Computed properties of Li16SeS3Te4 (I4/mmm)

Li16SeS3Te4 was derived from Na4SeTe (P4/mmm) by replacing Na by Li, then replacing 75% of the Se by S in an ordered pattern.

How was it computed?
VASP relaxed the cell in PBE, with PBE PAW potentials (Li_sv, S, Se, Te), a 520 eV cutoff, Gaussian smearing of 0.02 eV. That geometry also served for the hybrid HSE06+D3(BJ) (VASP). A copy was also relaxed with the machine-learned potential MACE-MPA-0.

Computing times, on virtual CPUs of a shared server
Method | k-points | One run
PBE (VASP) | 4×4×4 | 3.3 min on 2 CPUs
HSE06+D3(BJ) (VASP) | 2×2×2 | 7.5 min on 1 CPU
MACE-MPA-0 | n/a | 1 s on 1 CPU
One run is the wall time to compute the 24-atom cell from scratch, at fixed geometry with those k-points, plus any analysis of its bands, orbitals and charges, which differs between methods.

Spin-orbit coupling is left out of the properties listed below, though the crystal holds Te.

Where are the atoms?
The crystal is tetragonal, I4/mmm (No. 139), with a = 8.654 Å, c = 12.452 Å. Its sites are Li 16n (0, 0.256, 0.3850), 16n (0, 0.249, 0.1132); S 2a (0, 0, 0), 4c (0, 1/2, 0); Se 2b (0, 0, 1/2); Te 8f (1/4, 1/4, 1/4).

What does the calculation predict?
Property | Method and value
Band gap (eV) | PBE gives 2.30, HSE06+D3(BJ) gives 3.11
Volume per atom (Å³) | PBE gives 19.43, MACE-MPA-0 gives 19.58
Bulk modulus (GPa) | MACE-MPA-0 gives 30
Harmonic-mean electron mass (m_e) | PBE gives 0.374

In PBE the gap is direct in this ordered cell; the valence edge is mainly Te p; the conduction edge is mainly S s and Li p.

What is known of its stability?
At 0 K, MACE-MPA-0 finds no imaginary vibration at the zone centre.